Relaxed structures: Ta2NbN3

Biaxial strain was applied to Ta2NbN3 in the (10-10) plane. Positive strain is tensile. The atoms and the rest of the lattice relaxed, so that the only stress is the imposed one.

Ta2NbN3 (P-6), -2% biaxial strain in the (10-10) plane, relaxed in PBEsol (Quantum ESPRESSO):
{"group": "Pm", "cell": {"a": 5.08, "b": 2.837, "c": 5.217, "beta": 119.13}, "sites": [["N", "1a", 0.0616, 0, 0.336], ["N", "1a", 0.2774, 0, 0.9402], ["N", "1a", 0.6658, 0, 0.7239], ["Nb", "1b", 0.9998, 0.5, 0.0014], ["Ta", "1a", 0.6638, 0, 0.3332], ["Ta", "1b", 0.3316, 0.5, 0.6653]]}

Ta2NbN3 (P-6), +2% biaxial strain in the (10-10) plane, relaxed in PBEsol (Quantum ESPRESSO):
{"group": "Pm", "cell": {"a": 5.158, "b": 2.953, "c": 5.158, "beta": 118.33}, "sites": [["N", "1a", 0.3351, 0, 0.2758], ["N", "1a", 0.7223, 0, 0.0586], ["N", "1a", 0.9391, 0, 0.6621], ["Nb", "1b", 0.0009, 0.5, 0.9997], ["Ta", "1a", 0.3359, 0, 0.6693], ["Ta", "1b", 0.6667, 0.5, 0.3346]]}

Ta2NbN3 (P-6), +2% biaxial strain in the (10-10) plane, other dimensions held, relaxed in PBEsol (Quantum ESPRESSO):
{"group": "Pm", "cell": {"a": 5.21, "b": 2.953, "c": 5.21, "beta": 119.01}, "sites": [["N", "1a", 0.0581, 0, 0.7216], ["N", "1a", 0.2774, 0, 0.336], ["N", "1a", 0.6625, 0, 0.9405], ["Nb", "1b", 0.9998, 0.5, 0.0005], ["Ta", "1a", 0.6682, 0, 0.3348], ["Ta", "1b", 0.334, 0.5, 0.6667]]}
